Crystal record: Co9AlGa2 (Immm)

Co9AlGa2 was modelled from Cu3Al (Fm-3m) by replacing Cu by Co, then replacing 66.7% of the Al by Ga in an ordered pattern.

The geometry is from PBEsol (420 eV cutoff) under symmetry constraints. Values from the machine-learned potential SevenNet-0 and r2SCAN follow a separate relaxation.

Computing times, on virtual CPUs of a shared AMD EPYC server
Method | k-points | One run
PBEsol | 8×8×8 | 85 s on 2 CPUs
r2SCAN | 8×8×8 | 1.7 min on 2 CPUs
SevenNet-0 | n/a | under 1 s on 1 CPU
PBEsol+DMFT (w2dynamics) | 10×10×10 | not given
One run is the wall time to compute the 12-atom cell from scratch, at fixed geometry with those k-points, plus any analysis of its bands, orbitals and charges, which differs between methods. DMFT's k-points and times are for primitive cells, which can have fewer atoms, and one run covers its bands and all the iterations of its loop.

The density of states is a broadened average over interpolated bands, and can be 20% or more from the value at the Fermi level itself. Bulk Co9AlGa2 was computed with parallel spins. At its relaxed geometry under PBEsol, one antiparallel start ends about 55 meV per magnetic atom higher, and no other order was tried.

Property | PBEsol | SevenNet-0 | r2SCAN
Formation energy (eV/atom) | −0.142 | −0.169 | −0.157
Spin moment per atom (μB) | 1.00 | n/a | 1.24
Volume per atom (Å³) | 11.02 | 11.40 | 11.40
Bulk modulus (GPa) | 208 | n/a | 183
Density of states within 0.4 eV of E_F (states/eV per atom) | 1.19 | n/a | 0.79
Shear modulus (GPa) | 67 | n/a | 86
Debye temperature from elasticity (K) | 418 | n/a | 472

It has no band gap in PBEsol, and the states at the Fermi level are mainly Co d. Dynamical mean-field theory (PBEsol+DMFT in w2dynamics; U = 7.3 eV and J = 0.88 eV on Co d) describes the paramagnet at 600 K. Such results depend on U and J. The paramagnet is a metal whose quasiparticles are damped, so its mass enhancement is rough. It has a mass enhancement of 4.5 and unscreened d moments of up to 1.6 μB.

At 0 K, PBEsol finds no imaginary vibration at the zone centre, though SevenNet-0 finds a vibration that is very soft or unstable.

data_Co9AlGa2
_symmetry_space_group_name_H-M 'Immm'
_symmetry_Int_Tables_number 71
_cell_length_a 3.962
_cell_length_b 5.616
_cell_length_c 11.887
_cell_angle_alpha 90
_cell_angle_beta 90
_cell_angle_gamma 90
loop_
_atom_site_label
_atom_site_fract_x
_atom_site_fract_y
_atom_site_fract_z
Ga1 0.5 0 0.1677
Al1 0 0.5 0
Co1 0 0 0
Co2 0 0 0.3364
Co3 0 0.249 0.1669
Co4 0.5 0.2478 0